Relaxed structures: CsYbS2

In CsYbS2, every Cs atom was replaced by K, Rb or Tl. Each began in the structure of CsYbS2, and the atoms and the lattice relaxed within its symmetry.

CsYbS2 (P63/mmc), relaxed in HSE06 (VASP):
{"group": "P6_3/mmc", "cell": {"a": 4.009, "c": 15.987}, "sites": [["Cs", "2c", "1/3", "2/3", 0.25], ["S", "4f", "1/3", "2/3", 0.5895], ["Yb", "2a", 0, 0, 0]]}

CsYbS2 (P63/mmc), relaxed in PBEsol (VASP):
{"group": "P6_3/mmc", "cell": {"a": 3.965, "c": 15.792}, "sites": [["Cs", "2c", "1/3", "2/3", 0.25], ["S", "4f", "1/3", "2/3", 0.5907], ["Yb", "2a", 0, 0, 0]]}

CsYbS2 (P63/mmc), relaxed in r2SCAN (VASP):
{"group": "P6_3/mmc", "cell": {"a": 4.007, "c": 16.053}, "sites": [["Cs", "2c", "1/3", "2/3", 0.25], ["S", "4f", "1/3", "2/3", 0.5894], ["Yb", "2a", 0, 0, 0]]}

CsYbS2 (P63/mmc), relaxed in MS2 (VASP):
{"group": "P6_3/mmc", "cell": {"a": 3.996, "c": 15.982}, "sites": [["Cs", "2c", "1/3", "2/3", 0.25], ["S", "4f", "1/3", "2/3", 0.5895], ["Yb", "2a", 0, 0, 0]]}

CsYbS2 (P63/mmc), relaxed in SCAN+rVV10 (VASP):
{"group": "P6_3/mmc", "cell": {"a": 3.98, "c": 15.954}, "sites": [["Cs", "2c", "1/3", "2/3", 0.25], ["S", "4f", "1/3", "2/3", 0.5895], ["Yb", "2a", 0, 0, 0]]}

KYbS2 (P63/mmc), relaxed in HSE06 (VASP):
{"group": "P6_3/mmc", "cell": {"a": 3.953, "c": 14.697}, "sites": [["K", "2c", "1/3", "2/3", 0.25], ["S", "4f", "1/3", "2/3", 0.599], ["Yb", "2a", 0, 0, 0]]}

KYbS2 (P63/mmc), relaxed in PBEsol (VASP):
{"group": "P6_3/mmc", "cell": {"a": 3.918, "c": 14.528}, "sites": [["K", "2c", "1/3", "2/3", 0.25], ["S", "4f", "1/3", "2/3", 0.6], ["Yb", "2a", 0, 0, 0]]}

KYbS2 (P63/mmc), relaxed in r2SCAN (VASP):
{"group": "P6_3/mmc", "cell": {"a": 3.954, "c": 14.667}, "sites": [["K", "2c", "1/3", "2/3", 0.25], ["S", "4f", "1/3", "2/3", 0.5994], ["Yb", "2a", 0, 0, 0]]}

KYbS2 (P63/mmc), relaxed in MS2 (VASP):
{"group": "P6_3/mmc", "cell": {"a": 3.942, "c": 14.656}, "sites": [["K", "2c", "1/3", "2/3", 0.25], ["S", "4f", "1/3", "2/3", 0.5992], ["Yb", "2a", 0, 0, 0]]}

KYbS2 (P63/mmc), relaxed in SCAN+rVV10 (VASP):
{"group": "P6_3/mmc", "cell": {"a": 3.926, "c": 14.562}, "sites": [["K", "2c", "1/3", "2/3", 0.25], ["S", "4f", "1/3", "2/3", 0.6001], ["Yb", "2a", 0, 0, 0]]}

RbYbS2 (P63/mmc), relaxed in r2SCAN (VASP):
{"group": "P6_3/mmc", "cell": {"a": 3.981, "c": 15.287}, "sites": [["Rb", "2c", "1/3", "2/3", 0.25], ["S", "4f", "1/3", "2/3", 0.5947], ["Yb", "2a", 0, 0, 0]]}

RbYbS2 (P63/mmc), relaxed in MS2 (VASP):
{"group": "P6_3/mmc", "cell": {"a": 3.97, "c": 15.258}, "sites": [["Rb", "2c", "1/3", "2/3", 0.25], ["S", "4f", "1/3", "2/3", 0.5945], ["Yb", "2a", 0, 0, 0]]}

RbYbS2 (P63/mmc), relaxed in SCAN+rVV10 (VASP):
{"group": "P6_3/mmc", "cell": {"a": 3.954, "c": 15.165}, "sites": [["Rb", "2c", "1/3", "2/3", 0.25], ["S", "4f", "1/3", "2/3", 0.5951], ["Yb", "2a", 0, 0, 0]]}

TlYbS2 (P63/mmc), relaxed in PBEsol (VASP):
{"group": "P6_3/mmc", "cell": {"a": 3.878, "c": 14.817}, "sites": [["S", "4f", "1/3", "2/3", 0.5991], ["Tl", "2c", "1/3", "2/3", 0.25], ["Yb", "2a", 0, 0, 0]]}

TlYbS2 (P63/mmc), relaxed in r2SCAN (VASP):
{"group": "P6_3/mmc", "cell": {"a": 3.927, "c": 15.048}, "sites": [["S", "4f", "1/3", "2/3", 0.5973], ["Tl", "2c", "1/3", "2/3", 0.25], ["Yb", "2a", 0, 0, 0]]}

TlYbS2 (P63/mmc), relaxed in MS2 (VASP):
{"group": "P6_3/mmc", "cell": {"a": 3.902, "c": 14.987}, "sites": [["S", "4f", "1/3", "2/3", 0.5978], ["Tl", "2c", "1/3", "2/3", 0.25], ["Yb", "2a", 0, 0, 0]]}

TlYbS2 (P63/mmc), relaxed in SCAN+rVV10 (VASP):
{"group": "P6_3/mmc", "cell": {"a": 3.897, "c": 14.956}, "sites": [["S", "4f", "1/3", "2/3", 0.5977], ["Tl", "2c", "1/3", "2/3", 0.25], ["Yb", "2a", 0, 0, 0]]}

TlYbS2 (P63/mmc), held on the lattice of CsYbS2, relaxed in HSE06 (VASP):
{"group": "P6_3/mmc", "cell": {"a": 4.009, "c": 15.986}, "sites": [["S", "4f", "1/3", "2/3", 0.5922], ["Tl", "2c", "1/3", "2/3", 0.25], ["Yb", "2a", 0, 0, 0]]}

TlYbS2 (P63/mmc), held on the lattice of CsYbS2, relaxed in PBEsol (VASP):
{"group": "P6_3/mmc", "cell": {"a": 3.965, "c": 15.792}, "sites": [["S", "4f", "1/3", "2/3", 0.5939], ["Tl", "2c", "1/3", "2/3", 0.25], ["Yb", "2a", 0, 0, 0]]}

TlYbS2 (P63/mmc), held on the lattice of CsYbS2, relaxed in r2SCAN (VASP):
{"group": "P6_3/mmc", "cell": {"a": 4.008, "c": 16.053}, "sites": [["S", "4f", "1/3", "2/3", 0.5924], ["Tl", "2c", "1/3", "2/3", 0.25], ["Yb", "2a", 0, 0, 0]]}

TlYbS2 (P63/mmc), held on the lattice of CsYbS2, relaxed in MS2 (VASP):
{"group": "P6_3/mmc", "cell": {"a": 3.996, "c": 15.982}, "sites": [["S", "4f", "1/3", "2/3", 0.5925], ["Tl", "2c", "1/3", "2/3", 0.25], ["Yb", "2a", 0, 0, 0]]}

TlYbS2 (P63/mmc), held on the lattice of CsYbS2, relaxed in SCAN+rVV10 (VASP):
{"group": "P6_3/mmc", "cell": {"a": 3.98, "c": 15.953}, "sites": [["S", "4f", "1/3", "2/3", 0.5929], ["Tl", "2c", "1/3", "2/3", 0.25], ["Yb", "2a", 0, 0, 0]]}
